Relaxed structures: CaSO4

One point defect at a time was put into CaSO4: S vacancy; S interstitial. The perfect cell has 54 atoms. Its lattice was held, and the atoms relaxed.

CaSO4 (P6422), relaxed in HSE06:
{"group": "P6_422", "cell": {"a": 7.0, "c": 6.313}, "sites": [["Ca", "3c", 0, 0.5, "1/3"], ["O", "12k", 0.1357, 0.4476, 0.6931], ["S", "3d", 0, 0.5, "5/6"]]}

CaSO4 (P6422), relaxed in PBEsol:
{"group": "P6_422", "cell": {"a": 6.977, "c": 6.258}, "sites": [["Ca", "3c", 0, 0.5, "1/3"], ["O", "12k", 0.1369, 0.4467, 0.6901], ["S", "3d", 0, 0.5, "5/6"]]}

A neutral S vacancy in CaSO4 (P6422), 54-atom cell, spin-polarized, relaxed in HSE06 (doubtful: the result may have an error that comes from the set-up or the analysis):
{"group": "C2", "cell": {"a": 14.436, "b": 12.125, "c": 9.426, "beta": 103.03}, "sites": [["Ca", "2b", 0, 0.3355, 0.5], ["Ca", "4c", 0.0357, 0.5986, 0.2215], ["Ca", "4c", 0.137, 0.0685, 0.1172], ["Ca", "4c", 0.1769, 0.8326, 0.8464], ["Ca", "4c", 0.1932, 0.0818, 0.5535], ["O", "4c", 0.0356, 0.0927, 0.8793], ["O", "4c", 0.0612, 0.1709, 0.6531], ["O", "4c", 0.067, 0.8065, 0.1465], ["O", "4c", 0.0719, 0.0491, 0.3409], ["O", "4c", 0.0755, 0.4972, 0.6297], ["O", "4c", 0.0783, 0.4076, 0.2986], ["O", "4c", 0.0905, 0.9812, 0.7011], ["O", "4c", 0.0937, 0.5755, 0.9896], ["O", "4c", 0.104, 0.6837, 0.6957], ["O", "4c", 0.112, 0.8681, 0.0698], ["O", "4c", 0.1281, 0.6229, 0.4609], ["O", "4c", 0.1525, 0.2664, 0.4567], ["O", "4c", 0.1662, 0.2654, 0.2036], ["O", "4c", 0.2057, 0.6054, 0.2099], ["O", "4c", 0.2369, 0.5648, 0.672], ["O", "4c", 0.2391, 0.6762, 0.9857], ["O", "4c", 0.2475, 0.4851, 0.0271], ["O", "4c", 0.2489, 0.8984, 0.6345], ["S", "4c", 0.029, 0.0737, 0.7227], ["S", "4c", 0.1358, 0.5917, 0.6142], ["S", "4c", 0.1621, 0.3344, 0.3304], ["S", "4c", 0.1966, 0.586, 0.0531]]}

A neutral S vacancy in CaSO4 (P6422), 54-atom cell, spin-polarized, relaxed in PBEsol (doubtful: the result may have an error that comes from the set-up or the analysis):
{"group": "C2", "cell": {"a": 14.329, "b": 12.085, "c": 9.372, "beta": 102.75}, "sites": [["Ca", "2b", 0, 0.3359, 0.5], ["Ca", "4c", 0.0355, 0.598, 0.2204], ["Ca", "4c", 0.1367, 0.0694, 0.1167], ["Ca", "4c", 0.1742, 0.8328, 0.8464], ["Ca", "4c", 0.1938, 0.0825, 0.5536], ["O", "4c", 0.0353, 0.0935, 0.8809], ["O", "4c", 0.0572, 0.8034, 0.1339], ["O", "4c", 0.0614, 0.1733, 0.6515], ["O", "4c", 0.0737, 0.0492, 0.3412], ["O", "4c", 0.0741, 0.4966, 0.6303], ["O", "4c", 0.0775, 0.4086, 0.2989], ["O", "4c", 0.0914, 0.9814, 0.6987], ["O", "4c", 0.0928, 0.5719, 0.9888], ["O", "4c", 0.1026, 0.6853, 0.6963], ["O", "4c", 0.1119, 0.867, 0.0706], ["O", "4c", 0.1287, 0.6237, 0.4586], ["O", "4c", 0.1527, 0.2659, 0.4586], ["O", "4c", 0.1671, 0.2649, 0.2014], ["O", "4c", 0.2054, 0.6059, 0.2112], ["O", "4c", 0.2382, 0.5647, 0.6724], ["O", "4c", 0.2393, 0.6769, 0.9832], ["O", "4c", 0.2468, 0.8992, 0.6346], ["O", "4c", 0.2494, 0.9841, 0.9733], ["S", "4c", 0.0288, 0.0746, 0.7219], ["S", "4c", 0.1355, 0.5921, 0.6141], ["S", "4c", 0.1627, 0.3346, 0.3302], ["S", "4c", 0.197, 0.5851, 0.0525]]}

A neutral S vacancy in CaSO4 (P6422), 54-atom cell, spin-polarized, relaxed in r2SCAN (doubtful: the result may have an error that comes from the set-up or the analysis):
{"group": "C2", "cell": {"a": 14.372, "b": 12.102, "c": 9.394, "beta": 102.86}, "sites": [["Ca", "2b", 0, 0.3357, 0.5], ["Ca", "4c", 0.0355, 0.5988, 0.2208], ["Ca", "4c", 0.1366, 0.0697, 0.1172], ["Ca", "4c", 0.1743, 0.8328, 0.8461], ["Ca", "4c", 0.1938, 0.0822, 0.5535], ["O", "4c", 0.0358, 0.0928, 0.88], ["O", "4c", 0.0604, 0.8033, 0.1453], ["O", "4c", 0.0611, 0.1727, 0.6525], ["O", "4c", 0.0727, 0.0495, 0.3413], ["O", "4c", 0.0746, 0.4971, 0.6299], ["O", "4c", 0.0784, 0.4083, 0.2988], ["O", "4c", 0.0909, 0.9818, 0.6989], ["O", "4c", 0.0938, 0.574, 0.9887], ["O", "4c", 0.1035, 0.6848, 0.6956], ["O", "4c", 0.1096, 0.8663, 0.0727], ["O", "4c", 0.1288, 0.6231, 0.4598], ["O", "4c", 0.153, 0.2661, 0.4575], ["O", "4c", 0.1663, 0.2649, 0.2022], ["O", "4c", 0.2061, 0.6055, 0.2103], ["O", "4c", 0.2375, 0.5644, 0.6727], ["O", "4c", 0.2396, 0.6769, 0.9846], ["O", "4c", 0.2475, 0.8984, 0.6351], ["O", "4c", 0.2496, 0.4847, 0.0264], ["S", "4c", 0.029, 0.0745, 0.7219], ["S", "4c", 0.1358, 0.5919, 0.6142], ["S", "4c", 0.1626, 0.3344, 0.3301], ["S", "4c", 0.1973, 0.5857, 0.0525]]}
